Relaxed structures: BaTaO3

In BaTaO3, one Ba atom in 8 was replaced by Ca, Sr or Lu. All runs used one cell of 40 atoms, in which the atoms and the lattice relaxed.

Ca substituting for Ba in BaTaO3 (Pm-3m), 1 in 8, relaxed in PBE (VASP):
{"group": "Pm-3m", "cell": {"a": 8.233}, "sites": [["Ba", "1b", 0.5, 0.5, 0.5], ["Ba", "3c", 0, 0.5, 0.5], ["Ba", "3d", 0, 0, 0.5], ["Ca", "1a", 0, 0, 0], ["O", "12i", 0, 0.2462, 0.2462], ["O", "12j", 0.249, 0.249, 0.5], ["Ta", "8g", 0.2485, 0.2485, 0.2485]]}

Sr substituting for Ba in BaTaO3 (Pm-3m), 1 in 8, relaxed in PBE (VASP):
{"group": "Pm-3m", "cell": {"a": 8.243}, "sites": [["Ba", "1b", 0.5, 0.5, 0.5], ["Ba", "3c", 0, 0.5, 0.5], ["Ba", "3d", 0, 0, 0.5], ["O", "12i", 0, 0.2474, 0.2474], ["O", "12j", 0.2493, 0.2493, 0.5], ["Sr", "1a", 0, 0, 0], ["Ta", "8g", 0.2491, 0.2491, 0.2491]]}

Lu substituting for Ba in BaTaO3 (Pm-3m), 1 in 8, relaxed in PBE (VASP):
{"group": "P4mm", "cell": {"a": 8.262, "c": 8.235}, "sites": [["Ba", "1a", 0, 0, 0.2498], ["Ba", "1a", 0, 0, 0.7546], ["Ba", "1b", 0.5, 0.5, 0.2289], ["Ba", "2c", 0, 0.5, 0.2502], ["Ba", "2c", 0, 0.5, 0.755], ["Lu", "1b", 0.5, 0.5, 0.6522], ["O", "4d", 0.2509, 0.2509, 0.2525], ["O", "4d", 0.2523, 0.2523, 0.7519], ["O", "4e", 0, 0.2504, 0.001], ["O", "4e", 0, 0.2508, 0.5024], ["O", "4f", 0.2485, 0.5, 0.0017], ["O", "4f", 0.2671, 0.5, 0.5108], ["Ta", "4d", 0.2471, 0.2471, 0.5031], ["Ta", "4d", 0.2516, 0.2516, 0]]}
